Relaxed structures: La3RuGa

Shear strain was applied to La3RuGa between [001] and [100]. The strain is the decrease of the right angle between them, in hundredths of a radian. Indices refer to the conventional cell of the ordered crystal (Fmmm). Only the atoms relaxed in the strained cells.

La3RuGa (Fmmm), relaxed in PBEsol (GPAW):
{"group": "Fmmm", "cell": {"a": 6.644, "b": 9.427, "c": 16.169}, "sites": [["Ga", "8g", 0.1893, 0, 0], ["La", "8i", 0, 0, 0.1999], ["La", "16m", 0, 0.1978, 0.4014], ["Ru", "8f", 0.25, 0.25, 0.25]]}

La3RuGa (Fmmm), +3% shear strain between [001] and [100], relaxed in r2SCAN (VASP):
{"group": "C2/m", "cell": {"a": 6.756, "b": 9.568, "c": 8.75, "beta": 110.98}, "sites": [["Ga", "4i", 0.1861, 0, 0.9996], ["La", "4i", 0.2009, 0, 0.4016], ["La", "8j", 0.0941, 0.301, 0.1979], ["Ru", "4h", 0, 0.252, 0.5]]}

La3RuGa (Fmmm), +3% shear strain between [001] and [100], relaxed in PBEsol (GPAW):
{"group": "C2/m", "cell": {"a": 6.645, "b": 9.427, "c": 8.649, "beta": 110.86}, "sites": [["Ga", "4i", 0.1892, 0, 0.9999], ["La", "4i", 0.2003, 0, 0.4], ["La", "8j", 0.0941, 0.3022, 0.1972], ["Ru", "4h", 0, 0.2515, 0.5]]}

La3RuGa (Fmmm), +4.5% shear strain between [001] and [100], relaxed in r2SCAN (VASP):
{"group": "C2/m", "cell": {"a": 6.757, "b": 9.568, "c": 8.704, "beta": 110.24}, "sites": [["Ga", "4i", 0.186, 0, 0.9993], ["La", "4i", 0.2012, 0, 0.4019], ["La", "8j", 0.0916, 0.3009, 0.1977], ["Ru", "4h", 0, 0.253, 0.5]]}

La3RuGa (Fmmm), +4.5% shear strain between [001] and [100], relaxed in PBEsol (GPAW):
{"group": "C2/m", "cell": {"a": 6.646, "b": 9.427, "c": 8.603, "beta": 110.12}, "sites": [["Ga", "4i", 0.1893, 0, 0], ["La", "4i", 0.2006, 0, 0.4004], ["La", "8j", 0.0919, 0.3021, 0.1971], ["Ru", "4h", 0, 0.2522, 0.5]]}
